Relaxed structures: BP

Sheets with different numbers of (0001) layers were taken from layered BP, stacked as in the bulk. Each sheet stands free in vacuum, and its atoms and in-plane lattice relaxed.

A sheet of BP (P63/mmc), 1 layer, relaxed in rev-vdW-DF2 (VASP):
2
Lattice="3.209 0 0 -1.6045 2.7791 0 0 0 13" pbc="T T F"
B 0 0 6.5
P 1.605 0.926 6.5

A sheet of BP (P63/mmc), 2 layers, relaxed in rev-vdW-DF2 (VASP):
4
Lattice="3.2095 0 0 -1.6047 2.7795 0 0 0 16.5505" pbc="T T F"
B 0 0 6.489
P 1.605 0.926 6.486
B 0 0 10.062
P 0 1.853 10.064

A sheet of BP (P63/mmc), 3 layers, relaxed in rev-vdW-DF2 (VASP):
6
Lattice="3.2097 0 0 -1.6049 2.7797 0 0 0 20.1011" pbc="T T F"
B 0 0 6.474
P 1.605 0.927 6.473
B 0 0 10.051
P 0 1.853 10.051
B 0 0 13.627
P 1.605 0.927 13.628

A sheet of BP (P63/mmc), 5 layers, relaxed in rev-vdW-DF2 (VASP):
10
Lattice="3.2099 0 0 -1.6049 2.7798 0 0 0 27.2022" pbc="T T F"
B 0 0 6.454
P 1.605 0.927 6.453
B 0 0 10.028
P 0 1.853 10.029
B 0 0 13.601
P 1.605 0.927 13.601
B 0 0 17.174
P 0 1.853 17.173
B 0 0 20.748
P 1.605 0.927 20.749
